Relaxed structures: TiSnSe2Te2

Sheets with different numbers of (100) layers were taken from layered TiSnSe2Te2, stacked as in the bulk. Indices refer to the conventional cell of the ordered crystal (P2/m). Each sheet stands free in vacuum, and its atoms and in-plane lattice relaxed.

A sheet of TiSnSe2Te2 (P2/m), 1 layer, relaxed in r2SCAN+D3(BJ):
6
Lattice="6.8286 0 0 0 3.733 0 0 0 16.6984" pbc="T T F"
Te 2.14 0 6.529
Se 5.764 1.866 6.912
Ti 0 0 8.349
Sn 3.414 1.866 8.349
Se 1.065 1.866 9.786
Te 4.689 0 10.169

A sheet of TiSnSe2Te2 (P2/m), 1 layer, relaxed in rVV10:
6
Lattice="7.1153 0 0 0 3.6659 0 0 0 16.6984" pbc="T T F"
Te 2.132 0 6.439
Se 6.007 1.833 6.888
Ti 0 0 8.349
Sn 3.558 1.833 8.349
Se 1.109 1.833 9.81
Te 4.983 0 10.26

A sheet of TiSnSe2Te2 (P2/m), 2 layers, relaxed in r2SCAN+D3(BJ):
12
Lattice="6.8492 0 0 0 3.7327 0 0 0 22.9233" pbc="T T F"
Te 2.297 0 6.398
Se 5.962 1.866 6.767
Ti 0.157 0 8.232
Sn 3.62 1.866 8.187
Se 1.24 1.866 9.635
Te 4.867 0 10.025
Te 2.059 0 12.898
Se 5.687 1.866 13.289
Ti 6.769 0 14.691
Sn 3.307 1.866 14.736
Se 0.965 1.866 16.156
Te 4.629 0 16.525

A sheet of TiSnSe2Te2 (P2/m), 2 layers, relaxed in rVV10:
12
Lattice="7.1658 0 0 0 3.7063 0 0 0 22.9233" pbc="T T F"
Te 2.161 0 6.416
Se 6.04 1.853 6.836
Ti 7.15 0 8.244
Sn 3.567 1.853 8.324
Se 1.085 1.853 9.722
Te 5.044 0 10.179
Te 2.203 0 12.744
Se 6.161 1.853 13.202
Sn 3.679 1.853 14.599
Ti 0.096 0 14.68
Se 1.206 1.853 16.087
Te 5.085 0 16.507
